Computed properties of ScPt2In (Cmcm)

This crystal was derived from MgPt2In (Cmcm) by replacing Mg by Sc.

Structure relaxed by r2SCAN in our DFT code. Relaxed separately: PBEsol (our DFT code) and r2SCAN+D3(BJ)+SOC (our DFT code).

Computing times, on virtual CPUs of a shared AMD EPYC server
Method | k-points | One run
r2SCAN (our DFT code) | 7×7×8 | 81 s on 1 CPU
PBEsol (our DFT code) | 7×7×8 | 60 s on 1 CPU
mBEEF (VASP) | 7×7×8 | not given
r2SCAN+D3(BJ)+SOC (our DFT code) | 7×7×8 | 90 s on 2 CPUs
HSE06 (our DFT code) | 6×6×7 | 77 s on 6 CPUs
HISS (our DFT code) | 6×6×7 | 69 s on 6 CPUs
One run is the wall time to compute the 8-atom cell from scratch, at fixed geometry with those k-points, plus any analysis of its bands, orbitals and charges, which differs between methods.

The resistivity is only the part that phonons cause in a perfect, ordered crystal, by the Boltzmann equation with harmonic phonons and no thermal expansion. In tests, half of 74 compounds measured 1.1 to 2 times r2SCAN's value, or 1.2 to 2.1 times PBEsol's, in part from their defects. A quarter measured more, carbides often several times as much, and a few about a third less than was computed. Spin-orbit coupling is left out, and can matter with Pt: in tests with Ta, W, Re, Ir and Pt, leaving it out put the resistivity 4 to 36% low. The mean over directions is the inverse of the mean conductivity, and is near a polycrystal's value. The density of states is a broadened average over interpolated bands, and can be 20% or more from the value at the Fermi level itself.

Orthorhombic, Cmcm (No. 63), with a = 5.890 Å, b = 10.009 Å, c = 4.741 Å
Sc 4c (0, 0.1376, 3/4)
In 4c (0, 0.3446, 1/4)
Pt 8g (0.253, 0.0970, 1/4)

At 0 K, r2SCAN finds no imaginary vibration in a supercell of 96 atoms.

Property | r2SCAN | PBEsol | r2SCAN+D3(BJ)+SOC
Formation energy (eV/atom) | −1.012 | −0.923 | −0.996
Volume per atom (Å³) | 17.47 | 17.11 | 17.12
Resistivity from phonons at 300 K (mean over directions), in μΩ cm | 20.79 | 20.70 | n/a
Bulk modulus (GPa) | n/a | 158 | n/a
Density of states at E_F (states/eV per atom) | 0.45 | 0.48 | 0.42

It has no band gap in r2SCAN, and the states at the Fermi level are mainly Sc d and Pt d. It has none in HSE06 or HISS either.